Relaxed structures: GaAl2BN4

Hydrostatic pressure was applied to GaAl2BN4. The atoms and the lattice relaxed at each pressure.

GaAl2BN4 (I-4), relaxed in r2SCAN (VASP):
{"group": "I-4", "cell": {"a": 4.23, "c": 8.385}, "sites": [["Al", "2a", 0, 0, 0], ["Al", "2c", 0, 0.5, 0.25], ["B", "2b", 0, 0, 0.5], ["Ga", "2d", 0, 0.5, 0.75], ["N", "8g", 0.2154, 0.7709, 0.3883]]}

GaAl2BN4 (I-4), relaxed in LDA (Quantum ESPRESSO):
{"group": "I-4", "cell": {"a": 4.203, "c": 8.316}, "sites": [["Al", "2a", 0, 0, 0], ["Al", "2c", 0, 0.5, 0.25], ["B", "2b", 0, 0, 0.5], ["Ga", "2d", 0, 0.5, 0.75], ["N", "8g", 0.2147, 0.7735, 0.3886]]}

GaAl2BN4 (I-4), relaxed in r2SCAN+D3(BJ) (VASP):
{"group": "I-4", "cell": {"a": 4.218, "c": 8.361}, "sites": [["Al", "2a", 0, 0, 0], ["Al", "2c", 0, 0.5, 0.25], ["B", "2b", 0, 0, 0.5], ["Ga", "2d", 0, 0.5, 0.75], ["N", "8g", 0.2154, 0.771, 0.3883]]}

GaAl2BN4 (I-4), relaxed in MS1 (VASP):
{"group": "I-4", "cell": {"a": 4.234, "c": 8.382}, "sites": [["Al", "2a", 0, 0, 0], ["Al", "2c", 0, 0.5, 0.25], ["B", "2b", 0, 0, 0.5], ["Ga", "2d", 0, 0.5, 0.75], ["N", "8g", 0.2154, 0.7721, 0.3882]]}

GaAl2BN4 (I-4), at 2 GPa, relaxed in r2SCAN (VASP):
{"group": "I-4", "cell": {"a": 4.219, "c": 8.361}, "sites": [["Al", "2a", 0, 0, 0], ["Al", "2c", 0, 0.5, 0.25], ["B", "2b", 0, 0, 0.5], ["Ga", "2d", 0, 0.5, 0.75], ["N", "8g", 0.2154, 0.771, 0.3883]]}

GaAl2BN4 (I-4), at 2 GPa, relaxed in PBEsol (VASP):
{"group": "I-4", "cell": {"a": 4.221, "c": 8.349}, "sites": [["Al", "2a", 0, 0, 0], ["Al", "2c", 0, 0.5, 0.25], ["B", "2b", 0, 0, 0.5], ["Ga", "2d", 0, 0.5, 0.75], ["N", "8g", 0.2146, 0.7734, 0.3886]]}

GaAl2BN4 (I-4), at 2 GPa, relaxed in r2SCAN+D3(BJ) (VASP):
{"group": "I-4", "cell": {"a": 4.207, "c": 8.338}, "sites": [["Al", "2a", 0, 0, 0], ["Al", "2c", 0, 0.5, 0.25], ["B", "2b", 0, 0, 0.5], ["Ga", "2d", 0, 0.5, 0.75], ["N", "8g", 0.2153, 0.771, 0.3884]]}

GaAl2BN4 (I-4), at 2 GPa, relaxed in MS1 (VASP):
{"group": "I-4", "cell": {"a": 4.223, "c": 8.357}, "sites": [["Al", "2a", 0, 0, 0], ["Al", "2c", 0, 0.5, 0.25], ["B", "2b", 0, 0, 0.5], ["Ga", "2d", 0, 0.5, 0.75], ["N", "8g", 0.2153, 0.7721, 0.3883]]}

GaAl2BN4 (I-4), at 4 GPa, relaxed in r2SCAN (VASP):
{"group": "I-4", "cell": {"a": 4.208, "c": 8.338}, "sites": [["Al", "2a", 0, 0, 0], ["Al", "2c", 0, 0.5, 0.25], ["B", "2b", 0, 0, 0.5], ["Ga", "2d", 0, 0.5, 0.75], ["N", "8g", 0.2153, 0.771, 0.3884]]}

GaAl2BN4 (I-4), at 4 GPa, relaxed in PBEsol (VASP):
{"group": "I-4", "cell": {"a": 4.209, "c": 8.325}, "sites": [["Al", "2a", 0, 0, 0], ["Al", "2c", 0, 0.5, 0.25], ["B", "2b", 0, 0, 0.5], ["Ga", "2d", 0, 0.5, 0.75], ["N", "8g", 0.2146, 0.7733, 0.3887]]}

GaAl2BN4 (I-4), at 4 GPa, relaxed in r2SCAN+D3(BJ) (VASP):
{"group": "I-4", "cell": {"a": 4.195, "c": 8.318}, "sites": [["Al", "2a", 0, 0, 0], ["Al", "2c", 0, 0.5, 0.25], ["B", "2b", 0, 0, 0.5], ["Ga", "2d", 0, 0.5, 0.75], ["N", "8g", 0.2153, 0.771, 0.3884]]}

GaAl2BN4 (I-4), at 4 GPa, relaxed in MS1 (VASP):
{"group": "I-4", "cell": {"a": 4.212, "c": 8.333}, "sites": [["Al", "2a", 0, 0, 0], ["Al", "2c", 0, 0.5, 0.25], ["B", "2b", 0, 0, 0.5], ["Ga", "2d", 0, 0.5, 0.75], ["N", "8g", 0.2153, 0.7721, 0.3883]]}

GaAl2BN4 (I-4), at 8 GPa, relaxed in r2SCAN (VASP):
{"group": "I-4", "cell": {"a": 4.186, "c": 8.296}, "sites": [["Al", "2a", 0, 0, 0], ["Al", "2c", 0, 0.5, 0.25], ["B", "2b", 0, 0, 0.5], ["Ga", "2d", 0, 0.5, 0.75], ["N", "8g", 0.2153, 0.771, 0.3884]]}

GaAl2BN4 (I-4), at 8 GPa, relaxed in PBEsol (VASP):
{"group": "I-4", "cell": {"a": 4.188, "c": 8.28}, "sites": [["Al", "2a", 0, 0, 0], ["Al", "2c", 0, 0.5, 0.25], ["B", "2b", 0, 0, 0.5], ["Ga", "2d", 0, 0.5, 0.75], ["N", "8g", 0.2146, 0.7733, 0.3887]]}

GaAl2BN4 (I-4), at 8 GPa, relaxed in LDA (Quantum ESPRESSO):
{"group": "I-4", "cell": {"a": 4.16, "c": 8.227}, "sites": [["Al", "2a", 0, 0, 0], ["Al", "2c", 0, 0.5, 0.25], ["B", "2b", 0, 0, 0.5], ["Ga", "2d", 0, 0.5, 0.75], ["N", "8g", 0.2146, 0.7734, 0.3887]]}

GaAl2BN4 (I-4), at 8 GPa, relaxed in r2SCAN+D3(BJ) (VASP):
{"group": "I-4", "cell": {"a": 4.175, "c": 8.275}, "sites": [["Al", "2a", 0, 0, 0], ["Al", "2c", 0, 0.5, 0.25], ["B", "2b", 0, 0, 0.5], ["Ga", "2d", 0, 0.5, 0.75], ["N", "8g", 0.2153, 0.771, 0.3885]]}

GaAl2BN4 (I-4), at 8 GPa, relaxed in MS1 (VASP):
{"group": "I-4", "cell": {"a": 4.186, "c": 8.302}, "sites": [["Al", "2a", 0, 0, 0], ["Al", "2c", 0, 0.5, 0.25], ["B", "2b", 0, 0, 0.5], ["Ga", "2d", 0, 0.5, 0.75], ["N", "8g", 0.2152, 0.772, 0.3884]]}
